Relaxed structures: Y8Ge3SbTe4

One point defect at a time was put into Y8Ge3SbTe4: Te-on-Ge antisite; N interstitial. The perfect cell has 32 atoms. Its lattice was held, and the atoms relaxed.

Y8Ge3SbTe4 (R-3m), relaxed in r2SCAN:
{"group": "R-3m", "cell": {"a": 8.572, "c": 21.336}, "sites": [["Ge", "9d", 0, 0.5, 0.5], ["Sb", "3b", 0, 0, 0.5], ["Te", "3a", 0, 0, 0], ["Te", "9e", 0, 0.5, 0], ["Y", "6c", 0, 0, 0.2397], ["Y", "18h", 0.0119, 0.5059, 0.759]]}

Y8Ge3SbTe4 (R-3m), relaxed in PBEsol:
{"group": "R-3m", "cell": {"a": 8.448, "c": 20.999}, "sites": [["Ge", "9d", 0, 0.5, 0.5], ["Sb", "3b", 0, 0, 0.5], ["Te", "3a", 0, 0, 0], ["Te", "9e", 0, 0.5, 0], ["Y", "6c", 0, 0, 0.2405], ["Y", "18h", 0.0111, 0.5055, 0.758]]}

A neutral Te-on-Ge antisite in Y8Ge3SbTe4 (R-3m), 32-atom cell, relaxed in r2SCAN:
{"group": "C2/m", "cell": {"a": 14.847, "b": 8.572, "c": 15.06, "beta": 109.18}, "sites": [["Ge", "2a", 0, 0, 0], ["Ge", "4e", 0.25, 0.25, 0], ["Ge", "4f", 0.25, 0.25, 0.5], ["Sb", "2b", 0, 0.5, 0], ["Sb", "2c", 0, 0, 0.5], ["Te", "2d", 0, 0.5, 0.5], ["Te", "4i", 0.2473, 0.5, 0.2438], ["Te", "4i", 0.2495, 0.5, 0.7494], ["Te", "8j", 0.0002, 0.2512, 0.7488], ["Y", "4i", 0.1294, 0, 0.8917], ["Y", "4i", 0.1349, 0, 0.3876], ["Y", "4i", 0.1358, 0.5, 0.8889], ["Y", "4i", 0.1381, 0.5, 0.3864], ["Y", "8j", 0.1225, 0.239, 0.1104], ["Y", "8j", 0.1315, 0.2442, 0.6172]]}

A neutral Te-on-Ge antisite in Y8Ge3SbTe4 (R-3m), 32-atom cell, relaxed in PBEsol:
{"group": "C2/m", "cell": {"a": 14.633, "b": 8.448, "c": 14.825, "beta": 109.21}, "sites": [["Ge", "2a", 0, 0, 0], ["Ge", "4e", 0.25, 0.25, 0], ["Ge", "4f", 0.25, 0.25, 0.5], ["Sb", "2b", 0, 0.5, 0], ["Sb", "2c", 0, 0, 0.5], ["Te", "2d", 0, 0.5, 0.5], ["Te", "4i", 0.2471, 0.5, 0.243], ["Te", "4i", 0.2496, 0.5, 0.7496], ["Te", "8j", 0.0003, 0.2511, 0.7491], ["Y", "4i", 0.129, 0, 0.8906], ["Y", "4i", 0.1341, 0, 0.3863], ["Y", "4i", 0.135, 0.5, 0.8877], ["Y", "4i", 0.137, 0.5, 0.3852], ["Y", "8j", 0.1227, 0.2395, 0.1117], ["Y", "8j", 0.1312, 0.2448, 0.6184]]}

A neutral N interstitial in Y8Ge3SbTe4 (R-3m), 32-atom cell, relaxed in r2SCAN:
33
Lattice="-8.5719 0 0 -4.2859 -7.4235 0 4.2859 -2.4745 14.224" pbc="T T T"
Te -8.572 -7.417 0.071
Y -4.286 -5.037 1.991
Y -8.572 -4.72 2.034
Y -6.684 -1.327 2.01
Y -1.888 -1.327 2.01
N -8.572 -2.482 2.097
Ge -6.412 -6.173 3.581
Ge -2.16 -6.173 3.581
Sb -4.286 -2.461 3.564
Ge 0 -2.468 4.024
Y -8.572 -7.324 5.141
Y -4.286 -7.311 5.216
Y -6.4 -3.824 5.253
Y -2.172 -3.824 5.253
Te -6.444 -8.653 7.15
Te -2.128 -8.653 7.15
Te 0 -4.96 7.151
Te -4.286 -4.948 7.251
Y -6.533 -6.158 9.13
Y -2.038 -6.158 9.13
Y 0 -2.558 9.1
Y -4.286 -2.441 9.155
Sb -4.286 -7.417 10.678
Ge 0 -7.423 10.709
Ge -2.145 -3.712 10.68
Ge 2.145 -3.712 10.68
Y -6.473 -8.72 12.274
Y -2.099 -8.72 12.274
Y -4.286 -4.859 12.277
Y 0 -4.913 12.251
Te 0 -9.838 14.178
Te -2.085 -6.226 14.16
Te 2.085 -6.226 14.16

A neutral N interstitial in Y8Ge3SbTe4 (R-3m), 32-atom cell, relaxed in PBEsol:
33
Lattice="-8.4482 0 0 -4.2241 -7.3163 0 4.2241 -2.4388 13.9994" pbc="T T T"
Te -8.448 -7.312 0.083
Y -4.224 -4.955 1.942
Y -8.448 -4.671 1.992
N -8.448 -2.451 2.038
Y -6.572 -1.299 1.963
Y -1.876 -1.299 1.963
Ge -6.326 -6.09 3.527
Ge -2.122 -6.09 3.527
Sb -4.224 -2.418 3.51
Ge 0 -2.433 3.958
Y -8.448 -7.227 5.103
Y -4.224 -7.205 5.155
Y -6.302 -3.764 5.192
Y -2.147 -3.764 5.192
Te -6.347 -8.531 7.033
Te -2.101 -8.531 7.033
Te 0 -4.881 7.036
Te -4.224 -4.877 7.144
Y 0 -2.514 8.936
Y -6.435 -6.073 8.961
Y -2.013 -6.073 8.961
Y -4.224 -2.405 8.99
Sb -4.224 -7.307 10.506
Ge 0 -7.316 10.543
Ge -2.115 -3.66 10.508
Ge 2.115 -3.66 10.508
Y -6.374 -8.593 12.091
Y -2.075 -8.593 12.091
Y -4.224 -4.796 12.103
Y 0 -4.841 12.067
Te -2.055 -6.136 13.937
Te 2.055 -6.136 13.937
Te 0 -9.694 13.956
